Relaxed structures: CdHg6Te7

In CdHg6Te7, one Te atom in 21 (site 2 of 7) was replaced by I or Bi. All runs used one cell of 42 atoms, in which the atoms and the lattice relaxed.

CdHg6Te7 (Cm), relaxed in r2SCAN:
{"group": "Cm", "cell": {"a": 15.416, "b": 4.655, "c": 13.914, "beta": 95.62}, "sites": [["Cd", "2a", 0.071, 0.5, 0.2859], ["Hg", "2a", 0.1431, 0, 0.5712], ["Hg", "2a", 0.2145, 0.5, 0.8571], ["Hg", "2a", 0.2854, 0, 0.1429], ["Hg", "2a", 0.3569, 0.5, 0.4285], ["Hg", "2a", 0.429, 0, 0.7144], ["Hg", "2a", 0.5, 0.5, 0.0002], ["Te", "2a", 0.0357, 0, 0.3924], ["Te", "2a", 0.1075, 0.5, 0.6784], ["Te", "2a", 0.1786, 0, 0.9642], ["Te", "2a", 0.2494, 0.5, 0.2501], ["Te", "2a", 0.3217, 0, 0.5358], ["Te", "2a", 0.3931, 0.5, 0.8215], ["Te", "2a", 0.4641, 0, 0.1075]]}

CdHg6Te7 (Cm), relaxed in PBEsol:
{"group": "Cm", "cell": {"a": 15.263, "b": 4.61, "c": 13.778, "beta": 95.64}, "sites": [["Cd", "2a", 0.071, 0.5, 0.2858], ["Hg", "2a", 0, 0, 0.0003], ["Hg", "2a", 0.1431, 0, 0.5712], ["Hg", "2a", 0.2145, 0.5, 0.8572], ["Hg", "2a", 0.2853, 0, 0.143], ["Hg", "2a", 0.357, 0.5, 0.4285], ["Hg", "2a", 0.429, 0, 0.7144], ["Te", "2a", 0.0358, 0, 0.3923], ["Te", "2a", 0.1075, 0.5, 0.6784], ["Te", "2a", 0.1786, 0, 0.9642], ["Te", "2a", 0.2494, 0.5, 0.2501], ["Te", "2a", 0.3218, 0, 0.5357], ["Te", "2a", 0.3932, 0.5, 0.8215], ["Te", "2a", 0.464, 0, 0.1075]]}

CdHg6Te7 (Cm), relaxed in r2SCAN+D3(BJ):
{"group": "Cm", "cell": {"a": 15.321, "b": 4.627, "c": 13.824, "beta": 95.61}, "sites": [["Cd", "2a", 0.071, 0.5, 0.2859], ["Hg", "2a", 0.1431, 0, 0.5712], ["Hg", "2a", 0.2145, 0.5, 0.8571], ["Hg", "2a", 0.2854, 0, 0.1429], ["Hg", "2a", 0.3569, 0.5, 0.4285], ["Hg", "2a", 0.429, 0, 0.7144], ["Hg", "2a", 0.5, 0.5, 0.0002], ["Te", "2a", 0.0357, 0, 0.3923], ["Te", "2a", 0.1075, 0.5, 0.6784], ["Te", "2a", 0.1786, 0, 0.9642], ["Te", "2a", 0.2494, 0.5, 0.2501], ["Te", "2a", 0.3218, 0, 0.5358], ["Te", "2a", 0.3931, 0.5, 0.8215], ["Te", "2a", 0.4641, 0, 0.1075]]}

CdHg6Te7 (Cm), relaxed in HSE06:
{"group": "Cm", "cell": {"a": 15.384, "b": 4.641, "c": 13.91, "beta": 95.74}, "sites": [["Cd", "2a", 0.0711, 0.5, 0.286], ["Hg", "2a", 0.1431, 0, 0.5714], ["Hg", "2a", 0.2144, 0.5, 0.8571], ["Hg", "2a", 0.2855, 0, 0.1427], ["Hg", "2a", 0.357, 0.5, 0.4285], ["Hg", "2a", 0.4289, 0, 0.7145], ["Hg", "2a", 0.4999, 0.5, 0.0001], ["Te", "2a", 0.0357, 0, 0.3929], ["Te", "2a", 0.1073, 0.5, 0.6785], ["Te", "2a", 0.1785, 0, 0.9641], ["Te", "2a", 0.2498, 0.5, 0.2499], ["Te", "2a", 0.3216, 0, 0.5357], ["Te", "2a", 0.393, 0.5, 0.8214], ["Te", "2a", 0.4641, 0, 0.1071]]}

I substituting for Te (site 2 of 7) in CdHg6Te7 (Cm), 1 in 21, relaxed in r2SCAN:
42
Lattice="-7.7606 -7.0125 0.0132 -7.7606 7.0125 0.0132 1.4347 0 -13.8841" pbc="T T T"
Hg 1.419 0 -13.792
Te -1.385 0 -13.38
Te -9.084 -2.329 -13.312
Te -9.084 2.329 -13.312
Hg -2.089 -2.329 -11.88
Hg -9.936 0 -11.888
Hg -2.089 2.329 -11.88
Te -4.894 -2.333 -11.405
Te -4.894 2.333 -11.405
Te -12.691 0 -11.32
Hg -5.643 -4.628 -9.91
Hg -5.629 0 -9.938
Hg -5.643 4.628 -9.91
Te -8.44 -4.686 -9.388
Te -8.436 0 -9.438
Te -8.44 4.686 -9.388
Hg -9.151 -2.32 -7.981
Hg -9.151 2.32 -7.981
Hg -1.437 0 -7.938
Te -11.958 -2.39 -7.422
Te -4.235 0 -7.438
Te -11.958 2.39 -7.422
Hg -12.897 0 -6.323
Hg -4.999 -2.309 -5.957
Hg -4.999 2.309 -5.957
Te -7.788 -2.326 -5.444
Te -0.03 0 -5.427
Te -7.788 2.326 -5.444
Cd -8.411 -4.647 -3.954
Cd -8.411 4.647 -3.954
Cd -8.385 0 -3.944
Te -3.47 -2.308 -3.512
Te -3.47 2.308 -3.512
I -11.254 0 -3.431
Hg -4.199 0 -1.996
Hg -12.043 -2.692 -1.738
Hg -12.043 2.692 -1.738
Te -7.046 -4.709 -1.465
Te -7.011 0 -1.476
Te -7.046 4.709 -1.465
Hg -7.719 -2.349 -0.011
Hg -7.719 2.349 -0.011

I substituting for Te (site 2 of 7) in CdHg6Te7 (Cm), 1 in 21, relaxed in PBEsol:
42
Lattice="-7.6775 -6.9401 0.0041 -7.6775 6.9401 0.0041 1.4033 0 -13.7404" pbc="T T T"
Hg 1.389 0 -13.67
Te -9.007 -2.303 -13.193
Te -1.39 0 -13.244
Te -9.007 2.303 -13.193
Hg -2.083 -2.309 -11.767
Hg -9.821 0 -11.767
Hg -2.083 2.309 -11.767
Te -4.859 -2.314 -11.289
Te -4.859 2.314 -11.289
Te -12.564 0 -11.236
Hg -5.59 -4.598 -9.811
Hg -5.574 0 -9.838
Hg -5.59 4.598 -9.811
Te -8.363 -4.635 -9.309
Te -8.355 0 -9.342
Te -8.363 4.635 -9.309
Hg -9.066 -2.301 -7.899
Hg -1.419 0 -7.861
Hg -9.066 2.301 -7.899
Te -11.841 -2.362 -7.358
Te -4.192 0 -7.367
Te -11.841 2.362 -7.358
Hg -12.727 0 -6.198
Hg -4.936 -2.285 -5.894
Hg -4.936 2.285 -5.894
Te -7.708 -2.306 -5.402
Te -0.037 0 -5.378
Te -7.708 2.306 -5.402
Cd -8.339 -4.604 -3.929
Cd -8.29 0 -3.923
Cd -8.339 4.604 -3.929
Te -3.446 -2.285 -3.473
Te -3.446 2.285 -3.473
I -11.152 0 -3.407
Hg -4.17 0 -1.97
Hg -11.912 -2.601 -1.769
Hg -11.912 2.601 -1.769
Te -6.985 -4.658 -1.469
Te -6.953 0 -1.468
Te -6.985 4.658 -1.469
Hg -7.635 -2.327 -0.011
Hg -7.635 2.327 -0.011

I substituting for Te (site 2 of 7) in CdHg6Te7 (Cm), 1 in 21, relaxed in HSE06:
42
Lattice="-7.7333 -7.017 0.0059 -7.7333 7.017 0.0059 1.4165 0 -13.9244" pbc="T T T"
Hg -14.055 0 -13.847
Te -9.086 -2.334 -13.368
Te -1.393 0 -13.419
Te -9.086 2.334 -13.368
Hg -2.084 -2.327 -11.913
Hg -9.88 0 -11.919
Hg -2.084 2.327 -11.913
Te -4.9 -2.333 -11.445
Te -12.658 0 -11.392
Te -4.9 2.333 -11.445
Hg -5.623 -4.643 -9.96
Hg -5.606 0 -9.964
Hg -5.623 4.643 -9.96
Te -8.418 0 -9.456
Te -8.423 -4.685 -9.42
Te -8.423 4.685 -9.42
Hg -9.114 -2.324 -7.996
Hg -1.427 0 -7.965
Hg -9.114 2.324 -7.996
Te -11.931 -2.384 -7.467
Te -4.226 0 -7.461
Te -11.931 2.384 -7.467
Hg -12.852 0 -6.352
Hg -4.961 -2.319 -5.982
Hg -4.961 2.319 -5.982
Te -7.754 -2.332 -5.464
Te -7.754 2.332 -5.464
Te -0.033 0 -5.444
Cd -8.398 -4.652 -3.974
Cd -8.335 0 -3.969
Cd -8.398 4.652 -3.974
Te -3.487 -2.314 -3.516
I -11.221 0 -3.465
Te -3.487 2.314 -3.516
Hg -4.182 0 -1.992
Hg -12.006 -2.661 -1.771
Hg -12.006 2.661 -1.771
Te -7.038 -4.699 -1.475
Te -6.999 0 -1.478
Te -7.038 4.699 -1.475
Hg -7.701 -2.342 -0.006
Hg -7.701 2.342 -0.006

Bi substituting for Te (site 2 of 7) in CdHg6Te7 (Cm), 1 in 21, relaxed in r2SCAN:
42
Lattice="-7.7307 -6.9443 0.0073 -7.7307 6.9443 0.0073 1.4188 0 -13.9091" pbc="T T T"
Hg -6.388 -2.287 -13.886
Hg -6.388 2.287 -13.886
Te -9.176 -2.333 -13.392
Te -1.384 0 -13.399
Te -9.176 2.333 -13.392
Hg -2.118 -2.297 -11.882
Hg -9.814 0 -11.9
Hg -2.118 2.297 -11.882
Te -4.928 -2.298 -11.436
Te -12.641 0 -11.435
Te -4.928 2.298 -11.436
Hg -5.619 -4.625 -9.956
Hg -5.619 4.625 -9.956
Hg -5.628 0 -9.906
Te -8.424 -4.63 -9.422
Te -8.43 0 -9.42
Te -8.424 4.63 -9.422
Hg -9.158 -2.315 -7.925
Hg -1.413 0 -7.941
Hg -9.158 2.315 -7.925
Te -11.957 -2.274 -7.475
Te -11.957 2.274 -7.475
Te -4.215 0 -7.445
Hg -4.844 -2.361 -5.978
Hg -4.844 2.361 -5.978
Hg -12.624 0 -5.787
Te -7.674 -2.351 -5.487
Te -0.016 0 -5.466
Te -7.674 2.351 -5.487
Cd -8.456 -4.633 -3.973
Cd -8.218 0 -4.016
Cd -8.456 4.633 -3.973
Te -3.525 -2.343 -3.462
Bi -11.047 0 -3.482
Te -3.525 2.343 -3.462
Hg -12.01 -2.195 -1.998
Hg -4.165 0 -1.981
Hg -12.01 2.195 -1.998
Te -7.07 -4.6 -1.482
Te -6.973 0 -1.466
Te -7.07 4.6 -1.482
Hg -15.457 0 -0.007

Bi substituting for Te (site 2 of 7) in CdHg6Te7 (Cm), 1 in 21, relaxed in PBEsol:
42
Lattice="-7.6527 -6.8915 0.0024 -7.6527 6.8915 0.0024 1.3957 0 -13.7441" pbc="T T T"
Hg -6.322 -2.278 -13.731
Hg -6.322 2.278 -13.731
Te -9.087 -2.311 -13.24
Te -1.378 0 -13.24
Te -9.087 2.311 -13.24
Hg -2.103 -2.283 -11.753
Hg -9.736 0 -11.768
Hg -2.103 2.283 -11.753
Te -4.884 -2.283 -11.301
Te -12.527 0 -11.302
Te -4.884 2.283 -11.301
Hg -5.569 -4.589 -9.834
Hg -5.577 0 -9.798
Hg -5.569 4.589 -9.834
Te -8.346 -4.596 -9.316
Te -8.352 0 -9.317
Te -8.346 4.596 -9.316
Hg -9.056 -2.298 -7.837
Hg -1.409 0 -7.85
Hg -9.056 2.298 -7.837
Te -11.831 -2.264 -7.388
Te -4.18 0 -7.359
Te -11.831 2.264 -7.388
Hg -4.811 -2.335 -5.903
Hg -4.811 2.335 -5.903
Hg -12.515 0 -5.777
Te -7.602 -2.328 -5.417
Te -0.019 0 -5.403
Te -7.602 2.328 -5.417
Cd -8.177 0 -3.964
Cd -8.366 -4.597 -3.928
Cd -8.366 4.597 -3.928
Bi -10.971 0 -3.454
Te -3.484 -2.315 -3.422
Te -3.484 2.315 -3.422
Hg -11.871 -2.212 -1.982
Hg -4.14 0 -1.957
Hg -11.871 2.212 -1.982
Te -6.989 -4.568 -1.468
Te -6.914 0 -1.451
Te -6.989 4.568 -1.468
Hg 0.003 0 -0.023

Bi substituting for Te (site 2 of 7) in CdHg6Te7 (Cm), 1 in 21, relaxed in r2SCAN+D3(BJ):
42
Lattice="-7.6827 -6.9037 0.007 -7.6827 6.9037 0.007 1.4095 0 -13.8124" pbc="T T T"
Hg -6.357 -2.273 -13.789
Hg -6.357 2.273 -13.789
Te -9.127 -2.32 -13.302
Te -1.37 0 -13.302
Te -9.127 2.32 -13.302
Hg -2.105 -2.283 -11.801
Hg -9.756 0 -11.82
Hg -2.105 2.283 -11.801
Te -4.899 -2.284 -11.358
Te -12.564 0 -11.354
Te -4.899 2.284 -11.358
Hg -5.587 -4.595 -9.889
Hg -5.587 4.595 -9.889
Hg -5.592 0 -9.835
Te -8.374 -4.6 -9.355
Te -8.377 0 -9.357
Te -8.374 4.6 -9.355
Hg -9.104 -2.297 -7.867
Hg -1.403 0 -7.89
Hg -9.104 2.297 -7.867
Te -11.885 -2.254 -7.422
Te -4.187 0 -7.391
Te -11.885 2.254 -7.422
Hg -4.809 -2.35 -5.937
Hg -4.809 2.35 -5.937
Hg -12.554 0 -5.741
Te -7.622 -2.341 -5.45
Te -0.019 0 -5.427
Te -7.622 2.341 -5.45
Cd -8.146 0 -3.992
Cd -8.407 -4.604 -3.944
Cd -8.407 4.604 -3.944
Bi -10.96 0 -3.462
Te -3.504 -2.33 -3.434
Te -3.504 2.33 -3.434
Hg -11.937 -2.178 -1.993
Hg -4.136 0 -1.964
Hg -11.937 2.178 -1.993
Te -7.026 -4.571 -1.472
Te -6.927 0 -1.451
Te -7.026 4.571 -1.472
Hg -15.355 0 -0.01

Bi substituting for Te (site 2 of 7) in CdHg6Te7 (Cm), 1 in 21, relaxed in HSE06:
42
Lattice="-7.6933 -6.9541 0.0051 -7.6933 6.9541 0.0051 1.4079 0 -13.8829" pbc="T T T"
Hg -6.357 -2.303 -13.872
Hg -6.357 2.303 -13.872
Te -9.133 -2.329 -13.359
Te -1.398 0 -13.368
Te -9.133 2.329 -13.359
Hg -2.101 -2.315 -11.87
Hg -9.786 0 -11.877
Hg -2.101 2.315 -11.87
Te -4.907 -2.304 -11.414
Te -12.598 0 -11.408
Te -4.907 2.304 -11.414
Hg -5.593 -4.624 -9.937
Hg -5.605 0 -9.906
Hg -5.593 4.624 -9.937
Te -8.387 -4.638 -9.404
Te -8.395 0 -9.401
Te -8.387 4.638 -9.404
Hg -9.11 -2.321 -7.912
Hg -1.404 0 -7.922
Hg -9.11 2.321 -7.912
Te -11.898 -2.29 -7.463
Te -11.898 2.29 -7.463
Te -4.199 0 -7.439
Hg -4.825 -2.353 -5.967
Hg -4.825 2.353 -5.967
Hg -12.555 0 -5.805
Te -7.639 -2.353 -5.476
Te -0.011 0 -5.46
Te -7.639 2.353 -5.476
Cd -8.411 -4.645 -3.961
Cd -8.195 0 -4.006
Cd -8.411 4.645 -3.961
Te -3.513 -2.333 -3.454
Bi -11.018 0 -3.481
Te -3.513 2.333 -3.454
Hg -11.928 -2.204 -2.014
Hg -4.154 0 -1.989
Hg -11.928 2.204 -2.014
Te -7.029 -4.614 -1.468
Te -6.954 0 -1.454
Te -7.029 4.614 -1.468
Hg -0.015 0 -0.023
